Relaxed structures: NiPtAl4

In NiPtAl4, a fraction x of the Al atoms was replaced by Si. Every composition used one cell of 12 atoms with 8 of these sites, and the atoms and the lattice relaxed.

NiPtAl4 (P4/mmm), relaxed in r2SCAN (VASP):
{"group": "P4/mmm", "cell": {"a": 4.06, "c": 5.831}, "sites": [["Al", "4i", 0, 0.5, 0.2354], ["Ni", "1a", 0, 0, 0], ["Pt", "1d", 0.5, 0.5, 0.5]]}

NiPtAl4 (P4/mmm), relaxed in PBEsol (VASP):
{"group": "P4/mmm", "cell": {"a": 4.058, "c": 5.827}, "sites": [["Al", "4i", 0, 0.5, 0.2358], ["Ni", "1a", 0, 0, 0], ["Pt", "1d", 0.5, 0.5, 0.5]]}

Ni2Pt2Al5Si3 (Fmm2), relaxed in PBEsol (VASP):
{"group": "Fmm2", "cell": {"a": 7.901, "b": 7.917, "c": 11.639}, "sites": [["Al", "4a", 0, 0, 0.1286], ["Al", "4a", 0, 0, 0.6392], ["Al", "4a", 0, 0, 0.8698], ["Al", "8b", 0.25, 0.25, 0.3657], ["Ni", "8c", 0, 0.2443, 0.2473], ["Pt", "8d", 0.2418, 0, 0.501], ["Si", "4a", 0, 0, 0.3614], ["Si", "8b", 0.25, 0.25, 0.1366]]}

Ni2Pt2Al3Si5 (Fmm2), relaxed in PBEsol (VASP):
{"group": "Fmm2", "cell": {"a": 7.831, "b": 7.882, "c": 11.475}, "sites": [["Al", "4a", 0, 0, 0.3691], ["Al", "8b", 0.25, 0.25, 0.1338], ["Ni", "8d", 0.2431, 0, 0.7531], ["Pt", "8c", 0, 0.242, 0.9975], ["Si", "4a", 0, 0, 0.1383], ["Si", "4a", 0, 0, 0.6297], ["Si", "4a", 0, 0, 0.8644], ["Si", "8b", 0.25, 0.25, 0.3649]]}

Ni2Pt2AlSi7 (Fmm2), relaxed in PBEsol (VASP):
{"group": "Fmm2", "cell": {"a": 7.829, "b": 7.841, "c": 11.346}, "sites": [["Al", "4a", 0, 0, 0.6312], ["Ni", "8d", 0.2435, 0, 0.2517], ["Pt", "8c", 0, 0.2445, 0.9988], ["Si", "4a", 0, 0, 0.1345], ["Si", "4a", 0, 0, 0.3706], ["Si", "4a", 0, 0, 0.8626], ["Si", "8b", 0.25, 0.25, 0.1339], ["Si", "8b", 0.25, 0.25, 0.3661]]}

NiPtSi4 (P4/mmm), relaxed in r2SCAN (VASP):
{"group": "P4/mmm", "cell": {"a": 3.929, "c": 5.646}, "sites": [["Ni", "1a", 0, 0, 0], ["Pt", "1d", 0.5, 0.5, 0.5], ["Si", "4i", 0, 0.5, 0.232]]}

NiPtSi4 (P4/mmm), relaxed in PBEsol (VASP):
{"group": "P4/mmm", "cell": {"a": 3.921, "c": 5.668}, "sites": [["Ni", "1a", 0, 0, 0], ["Pt", "1d", 0.5, 0.5, 0.5], ["Si", "4i", 0, 0.5, 0.2324]]}
